Mn3Co4AgO12 (Im-3)

The starting structure is that of NaMn7O12 (Im-3), with the Mn on one of its sites replaced by Co, and Na replaced by Ag.

Method
VASP relaxed the atoms and the lattice in PBE+U, with PBE PAW potentials (O, Mn_pv, Co, Ag), a 520 eV cutoff, Gaussian smearing of 0.05 eV, U = 3.9 eV on Mn d, U = 3.32 eV on Co d and 5×5×5 k-points along the computed cell's own vectors. r2SCAN was run once at that geometry, with no U, from the same starting spins. The spins are collinear and spin–orbit coupling is left out, so no moment has an orbital part. An atom's moment is the part within a sphere round it, so the atoms' moments needn't add up to the cell's. In a test, such moments on V to Ni lay typically 0.2 to 0.4 μB from measured ordered moments. In a test, a search of spin orders like the one below ended with antiparallel spins for three in four known antiferromagnets, and with parallel ones for seven in eight ferromagnets.

Computing times, on virtual CPUs of a shared server
Method | k-points | Work | Runs | Total CPU time
PBE+U (VASP) | 5×5×5 | 1 cell of 20 atoms, relaxed | 11 | 15 h
r2SCAN (VASP) | 5×5×5 | 1 cell of 20 atoms, fixed geometry | 1 | 80 min
A total includes any relaxation, mostly from another method's geometry, and further runs for band edges, spin states, other properties or references, whose cells and meshes can differ.

In a metal, r2SCAN tends to overstate moments. The PBE+U formation energy is against the pure elements, each relaxed by the same method but with no U on Mn or Co. It includes the fitted corrections of Wang et al. (2021) that the Materials Project uses: −0.687 eV for each O, −1.668 eV for each Mn and −1.638 eV for each Co. In a test on known compounds, such values lay typically 0.05 eV per atom from measured enthalpies, and over 0.18 in one case of ten. It doesn't show whether the crystal is stable against other compounds.

Structure
The crystal is cubic, Im-3 (No. 204), with a = 7.340 Å. These and the sites are of the conventional cell, and the computed one has 20 atoms.

Element | Site | Position | Spin moment in PBE+U (μB) | Spin moment in r2SCAN (μB)
O | 24g | 0, 0.1868, 0.3132 | −0.12 | −0.01
Mn | 6b | 0, 0, 1/2 | 3.92 | 3.76
Co | 8c | 1/4, 1/4, 1/4 | 1.88 | 1.62
Ag | 2a | 0, 0, 0 | −0.14 | −0.05

Results
Net spin moment of the 20-atom cell: PBE+U gives 18.00 μB, r2SCAN gives 18.02 μB
Formation energy: PBE+U gives −1.355 eV/atom
Volume: PBE+U gives 9.89 Å³ per atom

In PBE+U the state given has parallel spins, and no gap or one of under 0.1 eV. Its spins started with sizes of 5 μB on Mn and 4 μB on Co. The crystal was first relaxed from a start with parallel spins, and two other patterns of signs were then tried at that geometry. The first state is the one given. The nearest other had antiparallel spins that don't cancel, with a net moment of 4.11 μB for this cell, and lay 44 meV per atom of Co or Mn above it. An order that wasn't tried may lie lower. The same was done from low starting moments on Co, which ended 12 meV per atom higher, with no moment on Co. The relaxation kept the symmetry of the atoms and their starting spins. Any distortions of under 0.02 Å were then averaged out.